Relaxed structures: NiCo2Se4

Films of NiCo2Se4 with (010) faces were cut to different thicknesses. Each has the bulk's composition, and bare surfaces. The in-plane lattice was held at the bulk's, and all atoms relaxed.

NiCo2Se4 (C2/m), relaxed in PBEsol (VASP):
{"group": "C2/m", "cell": {"a": 11.72, "b": 3.549, "c": 6.061, "beta": 119.71}, "sites": [["Co", "4i", 0.2395, 0.5, 0.7218], ["Ni", "2a", 0, 0, 0], ["Se", "4i", 0.1233, 0, 0.4603], ["Se", "4i", 0.137, 0.5, 0.9771]]}

The (010) surface of NiCo2Se4 (C2/m), 3.5 Å film, relaxed in PBEsol (VASP):
14
Lattice="10.1824 0.0003 0 -0.1505 6.0591 0 0 0 14.7745" pbc="T T F"
Se 6.271 1.451 6.163
Se 3.761 4.609 6.163
Se 1.422 1.486 6.43
Se 8.61 4.574 6.43
Ni 5.016 3.03 7.271
Co 7.659 0.22 7.379
Co 7.54 2.81 7.396
Co 2.492 3.249 7.396
Co 2.373 5.84 7.379
Ni 0 0 7.504
Se 3.594 1.544 8.345
Se 6.438 4.515 8.345
Se 8.928 1.579 8.611
Se 1.104 4.48 8.611

The (010) surface of NiCo2Se4 (C2/m), 5.3 Å film, spin-polarized, relaxed in PBEsol (VASP):
21
Lattice="10.1824 0.0003 0 -0.1505 6.0591 0 0 0 16.5491" pbc="T T F"
Se 6.448 1.315 6.274
Se 3.584 4.744 6.274
Se 1.526 0.848 6.62
Se 8.506 5.212 6.62
Ni 5.016 3.03 6.796
Co 2.492 2.882 7.005
Co 7.54 3.178 7.005
Ni 0 0 8.275
Co 7.448 0.496 8.275
Se 3.893 1.628 8.275
Se 9.076 2.148 8.275
Se 0.956 3.911 8.275
Se 6.139 4.431 8.275
Co 2.584 5.563 8.275
Co 2.492 2.882 9.544
Co 7.54 3.178 9.544
Ni 5.016 3.03 9.753
Se 1.526 0.848 9.929
Se 8.506 5.212 9.929
Se 6.448 1.315 10.275
Se 3.584 4.744 10.275

The (010) surface of NiCo2Se4 (C2/m), 7.1 Å film, relaxed in PBEsol (VASP):
28
Lattice="10.1824 0.0003 0 -0.1505 6.0591 0 0 0 18.3236" pbc="T T F"
Se 6.379 1.223 6.441
Se 3.653 4.836 6.441
Se 1.622 0.921 6.475
Se 8.41 5.139 6.475
Co 2.476 2.947 6.879
Ni 5.016 3.03 6.911
Co 7.556 3.112 6.879
Ni 0 0 7.933
Se 9.004 2.054 8.19
Se 1.028 4.005 8.19
Co 7.537 0.233 8.354
Se 3.715 1.941 8.447
Se 6.317 4.119 8.447
Co 2.495 5.827 8.354
Se 1.301 1.089 9.877
Se 8.731 4.97 9.877
Co 7.661 2.797 9.969
Co 2.371 3.262 9.969
Se 6.195 0.976 10.134
Se 3.837 5.084 10.134
Ni 5.016 3.03 10.391
Ni 0 0 11.413
Co 2.54 0.082 11.445
Co 7.492 5.977 11.445
Se 3.394 2.109 11.848
Se 6.638 3.951 11.848
Se 8.819 1.807 11.883
Se 1.213 4.253 11.883

The (010) surface of NiCo2Se4 (C2/m), 8.9 Å film, relaxed in PBEsol (VASP):
35
Lattice="10.1824 0.0003 0 -0.1505 6.0591 0 0 0 20.0981" pbc="T T F"
Se 6.387 1.292 6.298
Se 3.645 4.767 6.298
Se 1.48 0.956 6.556
Se 8.551 5.103 6.556
Ni 5.016 3.03 6.93
Co 2.446 2.992 7.011
Co 7.586 3.067 7.011
Co 7.506 0.357 8.141
Co 2.526 5.703 8.141
Ni 0 0 8.213
Se 3.726 1.797 8.376
Se 9.038 2.131 8.357
Se 0.994 3.928 8.357
Se 6.306 4.263 8.376
Se 1.392 0.802 10.049
Se 6.413 1.161 10.049
Co 2.314 2.941 10.049
Ni 5.016 3.03 10.049
Co 7.717 3.118 10.049
Se 3.619 4.898 10.049
Se 8.64 5.258 10.049
Se 3.726 1.797 11.723
Se 9.038 2.131 11.741
Se 0.994 3.928 11.741
Se 6.306 4.263 11.723
Ni 0 0 11.885
Co 7.506 0.357 11.957
Co 2.526 5.703 11.957
Co 2.446 2.992 13.088
Co 7.586 3.067 13.088
Ni 5.016 3.03 13.168
Se 1.48 0.956 13.542
Se 8.551 5.103 13.542
Se 6.387 1.292 13.8
Se 3.645 4.767 13.8
